Computed properties of BaSrCa2Ge2 (Pmn21)

BaSrCa2Ge2 was built from BaCaSn (Pnma) by replacing 50% of the Ba by Sr in an ordered pattern, then replacing Sn by Ge.

The geometry is from HSE06 (our DFT code, 420 eV cutoff) under symmetry constraints. Single-point runs followed with TPSS (VASP). Values from r2SCAN (our DFT code) and the machine-learned potential SevenNet-l3i5+D3(BJ) follow a separate relaxation.

Computing times, on virtual CPUs of a shared AMD EPYC server
Method | k-points | One run
HSE06 (our DFT code) | 3×5×3 | 66 s on 4 CPUs
r2SCAN (our DFT code) | 3×5×3 | 86 s on 1 CPU
TPSS (VASP) | 3×5×3 | not given
HLE17 (VASP) | 3×5×3 | not given
MN12-SX (VASP) | 2×3×2 | not given
SevenNet-l3i5+D3(BJ) | n/a | under 1 s on 1 CPU
One run is the wall time to compute the 12-atom cell from scratch, at fixed geometry with those k-points, plus any analysis of its bands, orbitals and charges, which differs between methods.

data_BaSrCa2Ge2
_symmetry_space_group_name_H-M 'Pmn21'
_symmetry_Int_Tables_number 31
_cell_length_a 5.028
_cell_length_b 8.366
_cell_length_c 9.222
_cell_angle_alpha 90
_cell_angle_beta 90
_cell_angle_gamma 90
loop_
_atom_site_label
_atom_site_fract_x
_atom_site_fract_y
_atom_site_fract_z
Ca1 0 0.892 0.4276
Ca2 0 0.3978 0.0743
Ge1 0 0.0278 0.1069
Ge2 0 0.5186 0.3934
Sr1 0 0.7758 0.8203
Ba1 0 0.2707 0.6775

Band gap (eV): HSE06 gives 0.78, r2SCAN gives 0.59, TPSS gives 0.33
Formation energy (eV/atom): HSE06 gives −0.647, r2SCAN gives −0.719, SevenNet-l3i5+D3(BJ) gives −0.661
Volume per atom (Å³): HSE06 gives 32.33, r2SCAN gives 31.97, SevenNet-l3i5+D3(BJ) gives 31.05
Bulk modulus (GPa): SevenNet-l3i5+D3(BJ) gives 37
Harmonic-mean electron mass (m_e): r2SCAN gives 0.278
Harmonic-mean hole mass (m_e): r2SCAN gives 0.66, TPSS gives 0.43
Shear modulus (GPa): SevenNet-l3i5+D3(BJ) gives 16

At 0 K, HSE06 finds no imaginary vibration at the zone centre.